Relaxed structures: PtNi6

Films of PtNi6 with (11-20) faces were cut to different thicknesses. Each has the bulk's composition, and bare surfaces. Indices refer to the conventional cell of the ordered crystal (R-3m). On the cubic axes of the simpler crystal in which Ni and Pt aren't told apart, (11-20) is of the type {110}. The in-plane lattice was held at the bulk's, and all atoms relaxed.

PtNi6 (R-3m), spin-polarized, relaxed in PBEsol:
{"group": "R-3m", "cell": {"a": 2.547, "c": 42.325}, "sites": [["Ni", "6c", 0, 0, 0.0692], ["Ni", "6c", 0, 0, 0.2184], ["Ni", "6c", 0, 0, 0.3564], ["Pt", "3b", 0, 0, 0.5]]}

The (11-20) surface of PtNi6 (R-3m), 3.8 Å film, spin-polarized, relaxed in PBEsol:
21
Lattice="14.1849 0.0001 0 -0.4572 4.3871 0 0 0 15.5468" pbc="T T F"
Pt 7.092 0 6.387
Ni 4.831 1.256 6.622
Ni 8.897 3.131 6.622
Ni 13.122 0.622 6.655
Ni 10.987 1.856 6.657
Ni 2.741 2.531 6.657
Ni 0.605 3.765 6.655
Ni 2.953 0.334 7.773
Ni 9.085 0.905 7.773
Ni 0.834 1.575 7.773
Pt 6.864 2.194 7.773
Ni 12.893 2.812 7.773
Ni 4.642 3.482 7.773
Ni 10.775 4.053 7.773
Ni 13.122 0.622 8.892
Ni 4.831 1.256 8.924
Ni 10.987 1.856 8.889
Ni 2.741 2.531 8.889
Ni 8.897 3.131 8.924
Ni 0.605 3.765 8.892
Pt 7.092 0 9.16

The (11-20) surface of PtNi6 (R-3m), 5.1 Å film, spin-polarized, relaxed in PBEsol:
28
Lattice="14.1849 0.0001 0 -0.4572 4.3871 0 0 0 16.8202" pbc="T T F"
Pt 7.092 0 6.341
Ni 13.117 0.62 6.72
Ni 4.813 1.254 6.664
Ni 11.008 1.873 6.706
Ni 2.72 2.515 6.706
Ni 8.915 3.133 6.664
Ni 0.61 3.767 6.72
Ni 9.108 0.91 7.719
Ni 0.83 1.569 7.747
Pt 6.864 2.194 7.685
Ni 12.898 2.818 7.747
Ni 4.619 3.477 7.719
Ni 2.96 0.329 7.761
Ni 10.767 4.058 7.761
Pt 7.092 0 9.135
Ni 13.126 0.625 9.073
Ni 4.848 1.284 9.102
Ni 10.996 1.865 9.059
Ni 2.732 2.523 9.059
Ni 8.88 3.104 9.102
Ni 0.601 3.763 9.073
Ni 2.948 0.321 10.115
Ni 0.839 1.573 10.1
Ni 12.889 2.814 10.1
Ni 10.779 4.066 10.115
Ni 9.144 0.94 10.157
Ni 4.584 3.448 10.157
Pt 6.864 2.194 10.479

The (11-20) surface of PtNi6 (R-3m), 6.4 Å film, spin-polarized, relaxed in PBEsol:
35
Lattice="14.1849 0.0001 0 -0.4572 4.3871 0 0 0 18.0936" pbc="T T F"
Pt 7.092 0 6.33
Ni 13.128 0.626 6.727
Ni 4.795 1.234 6.653
Ni 11.022 1.884 6.718
Ni 2.705 2.504 6.718
Ni 8.932 3.153 6.653
Ni 0.6 3.761 6.727
Pt 6.864 2.194 7.621
Ni 9.116 0.937 7.73
Ni 4.612 3.45 7.73
Ni 2.948 0.316 7.791
Ni 0.832 1.57 7.799
Ni 12.895 2.817 7.799
Ni 10.779 4.071 7.791
Pt 7.092 0 9.047
Ni 13.125 0.626 9.047
Ni 4.828 1.261 9.047
Ni 10.98 1.861 9.047
Ni 2.747 2.527 9.047
Ni 8.9 3.126 9.047
Ni 0.603 3.762 9.047
Ni 2.948 0.316 10.302
Ni 0.832 1.57 10.295
Ni 12.895 2.817 10.295
Ni 10.779 4.071 10.302
Ni 9.116 0.937 10.363
Ni 4.612 3.45 10.363
Pt 6.864 2.194 10.472
Ni 13.128 0.626 11.366
Ni 4.795 1.234 11.44
Ni 11.022 1.884 11.375
Ni 2.705 2.504 11.375
Ni 8.932 3.153 11.44
Ni 0.6 3.761 11.366
Pt 7.092 0 11.764
